Relaxed structures: Nb5Ge3

Biaxial strain was applied to Nb5Ge3 in the (100) plane. Positive strain is tensile. The atoms and the rest of the lattice relaxed, so that the only stress is the imposed one.

Nb5Ge3 (I4/mcm), relaxed in r2SCAN:
{"group": "I4/mcm", "cell": {"a": 6.686, "c": 12.028}, "sites": [["Ge", "4a", 0, 0, 0.25], ["Ge", "8h", 0.1343, 0.3657, 0], ["Nb", "4c", 0, 0, 0], ["Nb", "16l", 0.1632, 0.3368, 0.3481]]}

Nb5Ge3 (I4/mcm), relaxed in PBEsol:
{"group": "I4/mcm", "cell": {"a": 6.642, "c": 11.941}, "sites": [["Ge", "4a", 0, 0, 0.25], ["Ge", "8h", 0.1348, 0.3652, 0], ["Nb", "4c", 0, 0, 0], ["Nb", "16l", 0.1629, 0.3371, 0.3479]]}

Nb5Ge3 (I4/mcm), relaxed in HSE06:
{"group": "I4/mcm", "cell": {"a": 6.659, "c": 11.973}, "sites": [["Ge", "4a", 0, 0, 0.25], ["Ge", "8h", 0.1342, 0.3658, 0], ["Nb", "4c", 0, 0, 0], ["Nb", "16l", 0.1635, 0.3365, 0.3481]]}

Nb5Ge3 (I4/mcm), -0.5% biaxial strain in the (100) plane, relaxed in r2SCAN:
{"group": "Ibam", "cell": {"a": 6.652, "b": 6.706, "c": 11.968}, "sites": [["Ge", "4a", 0, 0, 0.25], ["Ge", "8j", 0.1342, 0.3655, 0], ["Nb", "4c", 0, 0, 0], ["Nb", "16k", 0.1631, 0.3368, 0.3481]]}

Nb5Ge3 (I4/mcm), -0.5% biaxial strain in the (100) plane, relaxed in PBEsol:
{"group": "Ibam", "cell": {"a": 6.609, "b": 6.663, "c": 11.881}, "sites": [["Ge", "4a", 0, 0, 0.25], ["Ge", "8j", 0.1346, 0.3651, 0], ["Nb", "4c", 0, 0, 0], ["Nb", "16k", 0.1628, 0.3371, 0.3479]]}

Nb5Ge3 (I4/mcm), -0.5% biaxial strain in the (100) plane, relaxed in HSE06:
{"group": "Ibam", "cell": {"a": 6.626, "b": 6.679, "c": 11.913}, "sites": [["Ge", "4a", 0, 0, 0.25], ["Ge", "8j", 0.134, 0.3657, 0], ["Nb", "4c", 0, 0, 0], ["Nb", "16k", 0.1634, 0.3365, 0.3481]]}

Nb5Ge3 (I4/mcm), +0.5% biaxial strain in the (100) plane, relaxed in r2SCAN:
{"group": "Ibam", "cell": {"a": 6.666, "b": 6.719, "c": 12.089}, "sites": [["Ge", "4a", 0, 0, 0.25], ["Ge", "8j", 0.1342, 0.3655, 0.5], ["Nb", "4c", 0, 0, 0], ["Nb", "16k", 0.1632, 0.3367, 0.1519]]}

Nb5Ge3 (I4/mcm), +0.5% biaxial strain in the (100) plane, relaxed in PBEsol:
{"group": "Ibam", "cell": {"a": 6.622, "b": 6.675, "c": 12.001}, "sites": [["Ge", "4a", 0, 0, 0.25], ["Ge", "8j", 0.1346, 0.365, 0.5], ["Nb", "4c", 0, 0, 0], ["Nb", "16k", 0.1629, 0.337, 0.1521]]}

Nb5Ge3 (I4/mcm), +0.5% biaxial strain in the (100) plane, relaxed in HSE06:
{"group": "Ibam", "cell": {"a": 6.639, "b": 6.692, "c": 12.032}, "sites": [["Ge", "4a", 0, 0, 0.25], ["Ge", "8j", 0.1341, 0.3656, 0.5], ["Nb", "4c", 0, 0, 0], ["Nb", "16k", 0.1635, 0.3365, 0.1519]]}

Nb5Ge3 (I4/mcm), +1% biaxial strain in the (100) plane, relaxed in r2SCAN:
{"group": "Ibam", "cell": {"a": 6.646, "b": 6.753, "c": 12.149}, "sites": [["Ge", "4a", 0, 0, 0.25], ["Ge", "8j", 0.1341, 0.3652, 0.5], ["Nb", "4c", 0, 0, 0], ["Nb", "16k", 0.1631, 0.3367, 0.1519]]}

Nb5Ge3 (I4/mcm), +1% biaxial strain in the (100) plane, relaxed in PBEsol:
{"group": "Ibam", "cell": {"a": 6.602, "b": 6.708, "c": 12.061}, "sites": [["Ge", "4a", 0, 0, 0.25], ["Ge", "8j", 0.1344, 0.3648, 0.5], ["Nb", "4c", 0, 0, 0], ["Nb", "16k", 0.1629, 0.3369, 0.152]]}

Nb5Ge3 (I4/mcm), +1% biaxial strain in the (100) plane, relaxed in HSE06:
{"group": "Ibam", "cell": {"a": 6.62, "b": 6.725, "c": 12.092}, "sites": [["Ge", "4a", 0, 0, 0.25], ["Ge", "8j", 0.1339, 0.3654, 0.5], ["Nb", "4c", 0, 0, 0], ["Nb", "16k", 0.1634, 0.3364, 0.1519]]}

Nb5Ge3 (I4/mcm), +1% biaxial strain in the (100) plane, other dimensions held, relaxed in r2SCAN:
{"group": "Ibam", "cell": {"a": 6.686, "b": 6.753, "c": 12.149}, "sites": [["Ge", "4a", 0, 0, 0.25], ["Ge", "8j", 0.1342, 0.3654, 0.5], ["Nb", "4c", 0, 0, 0], ["Nb", "16k", 0.1632, 0.3367, 0.1518]]}

Nb5Ge3 (I4/mcm), +1% biaxial strain in the (100) plane, other dimensions held, relaxed in PBEsol:
{"group": "Ibam", "cell": {"a": 6.642, "b": 6.708, "c": 12.061}, "sites": [["Ge", "4a", 0, 0, 0.25], ["Ge", "8j", 0.1346, 0.3649, 0.5], ["Nb", "4c", 0, 0, 0], ["Nb", "16k", 0.1629, 0.337, 0.1519]]}

Nb5Ge3 (I4/mcm), +1% biaxial strain in the (100) plane, other dimensions held, relaxed in HSE06:
{"group": "Ibam", "cell": {"a": 6.659, "b": 6.725, "c": 12.092}, "sites": [["Ge", "4a", 0, 0, 0.25], ["Ge", "8j", 0.1341, 0.3655, 0.5], ["Nb", "4c", 0, 0, 0], ["Nb", "16k", 0.1635, 0.3364, 0.1518]]}
